Trigonal Zr2IrRu3 from first principles

Zr2IrRu3 was modelled from Zr2IrCo3 (R-3m) by replacing Co by Ru.

VASP relaxed the cell in r2SCAN, with PBE PAW potentials (Zr_sv, Ru_pv, Ir), a 450 eV cutoff, Gaussian smearing of 0.1 eV. That geometry also served for RPA@r2SCAN (VASP). A copy was also relaxed with PBEsol (GPAW) and the machine-learned potential PET-OMat-S.

Computing times, on virtual CPUs of a shared Intel Xeon server
Method | k-points | One run
r2SCAN (VASP) | 9×9×9 | not given
r2SCAN (GPAW) | 9×9×9 | 3.7 min on 8 CPUs
PBEsol (GPAW) | 9×9×9 | 1.7 min on 6 CPUs
RPA@r2SCAN (VASP) | n/a | not given
PET-OMat-S | n/a | under 1 s on 1 CPU
PBEsol+DMFT (w2dynamics) | 10×10×10 | not given
One run is the wall time to compute the 6-atom cell from scratch, at fixed geometry with those k-points, plus any analysis of its bands, orbitals and charges, which differs between methods. The RPA's time for a cell covers about twenty starts of its program, on the primitive cell and several k-meshes, which count as one run. DMFT's k-points and times are for primitive cells, which can have fewer atoms, and one run covers its bands and all the iterations of its loop.

The RPA's numerical error is about 5 meV per atom in a crystal with a clear gap and 15 in one without, or at times three times that, so it doesn't resolve smaller differences. The density of states is a broadened average over interpolated bands, and can be 20% or more from the value at the Fermi level itself.

The crystal is trigonal (R-3m). Its primitive cell in POSCAR format:
Zr2IrRu3
1.0
2.57 1.4838 4.3288
-2.57 1.4838 4.3288
0 -2.9675 4.3288
Ru Zr Ir
3 2 1
Direct
0 0 0.5
0.5 0 0
0 0.5 0
0.3768 0.3768 0.3768
0.6232 0.6232 0.6232
0 0 0

At 0 K, PET-OMat-S finds it unstable, with imaginary vibration at the zone centre (down to 27i cm⁻¹).

Method | Formation energy (eV/atom) | Volume per atom (Å³) | Bulk modulus (GPa) | Density of states at E_F (states/eV per atom)
r2SCAN | −0.493 | 16.51 | n/a | 1.07
PBEsol | −0.438 | 16.15 | n/a | 1.12
RPA@r2SCAN | −0.448 | n/a | n/a | n/a
PET-OMat-S | −0.444 | 16.68 | 223 | n/a

It has no band gap in r2SCAN, and the states at the Fermi level are mainly Ru d. Dynamical mean-field theory (PBEsol+DMFT in w2dynamics; U = 4.7 eV and J = 0.62 eV on Ru d) describes the paramagnet at 600 K. Such results depend on U and J. The paramagnet is a Fermi liquid. It has a mass enhancement of 1.2 and no large unscreened d moment.